Computed properties of BaAuAl (Pnma)

BaAuAl was built from CaAuAl (Pnma) by replacing Ca by Ba.

Method
Structure relaxed by r2SCAN in the program VASP. Relaxed separately: PBEsol (VASP) and the machine-learned potential MACE-MPA-0.

Computing times, on virtual CPUs of a shared AMD EPYC server
Method | k-points | One run
r2SCAN (VASP) | 4×7×4 | not given
r2SCAN (GPAW) | 4×7×4 | 18 min on 8 CPUs
PBEsol (VASP) | 4×7×4 | not given
rMS-RPBEl (VASP) | 4×7×4 | not given
MACE-MPA-0 | n/a | under 1 s on 1 CPU
One run is the wall time to compute the 12-atom cell from scratch, at fixed geometry with those k-points, plus any analysis of its bands, orbitals and charges, which differs between methods.

The cell's proportions changed by 31% as it relaxed. The density of states is a broadened average over interpolated bands, and can be 20% or more from the value at the Fermi level itself.

Structure
The crystal is orthorhombic (Pnma). Its primitive cell in POSCAR format:
BaAuAl
1.0
7.8088 0 0
0 4.4013 0
0 0 10.2599
Al Ba Au
4 4 4
Direct
0.6306 0.25 0.0323
0.3694 0.75 0.9677
0.8694 0.75 0.5323
0.1306 0.25 0.4677
0.5257 0.25 0.6839
0.4743 0.75 0.3161
0.9743 0.75 0.1839
0.0257 0.25 0.8161
0.8032 0.25 0.4231
0.1968 0.75 0.5769
0.6968 0.75 0.9231
0.3032 0.25 0.0769

Properties
Property | r2SCAN | PBEsol | MACE-MPA-0
Formation energy (eV/atom) | −0.616 | −0.538 | −0.531
Volume per atom (Å³) | 29.39 | 27.74 | 29.58
Bulk modulus (GPa) | n/a | n/a | 29
Density of states within 0.4 eV of E_F (states/eV per atom) | 0.55 | 0.63 | n/a

It has no band gap in r2SCAN.

Experiment
A sample of this composition has been made, with a cell that fits P213 (Benndorf et al., 2017).

Stability
At 0 K, MACE-MPA-0 finds no imaginary vibration in a supercell of 24 atoms.